Crystal record: BaSrHfGeO6 (F-43m)

This crystal was derived from BaSrHfSnO6 (F-43m) by replacing Sn by Ti, then replacing Ti by Ge.

Method
VASP relaxed the cell in r2SCAN, with PBE PAW potentials (O, Ge_d, Sr_sv, Ba_sv_GW, Hf_pv), a 520 eV cutoff, Gaussian smearing of 0.1 eV. That geometry also served for the hybrid HSEsol (VASP). A copy was also relaxed with PBEsol (VASP) and the machine-learned potential MACE-MPA-0.

Computing times, on virtual CPUs of a shared server
Method | k-points | One run
r2SCAN (VASP) | 6×6×6 | not given
r2SCAN (GPAW) | 6×6×6 | 4.1 min on 6 CPUs
PBEsol (VASP) | 6×6×6 | not given
SCAN (VASP) | 6×6×6 | not given
HSEsol (VASP) | 4×4×4 | not given
MACE-MPA-0 | n/a | under 1 s on 1 CPU
One run is the wall time to compute the 10-atom cell from scratch, at fixed geometry with those k-points, plus any analysis of its bands, orbitals and charges, which differs between methods.

Structure
Cubic, F-43m (No. 216), with a = 7.976 Å
O 24f (0, 0, 0.259)
Sr 4d (1/4, 1/4, 3/4)
Ge 4b (0, 0, 1/2)
Ba 4c (1/4, 1/4, 1/4)
Hf 4a (0, 0, 0)

Hf has 6 O at 2.07 Å; Ge has 6 O at 1.92 Å.

Properties
Property | Method and value
Band gap (eV) | r2SCAN gives 4.93, HSEsol gives 6.04, PBEsol gives 4.32
Formation energy (eV/atom) | r2SCAN gives −3.123, PBEsol gives −2.953, MACE-MPA-0 gives −2.941
Volume per atom (Å³) | r2SCAN gives 12.68, PBEsol gives 12.58, MACE-MPA-0 gives 13.07
Bulk modulus (GPa) | PBEsol gives 180, MACE-MPA-0 gives 159
Harmonic-mean electron mass (m_e) | r2SCAN gives 0.442
Shear modulus (GPa) | PBEsol gives 108, MACE-MPA-0 gives 99
Debye temperature from elasticity (K) | PBEsol gives 538, MACE-MPA-0 gives 517

In r2SCAN the gap is indirect; the valence edge is mainly O p; the conduction edge is mainly Ge s and Hf d.

Stability
At 0 K, PBEsol finds no imaginary vibration at the zone centre.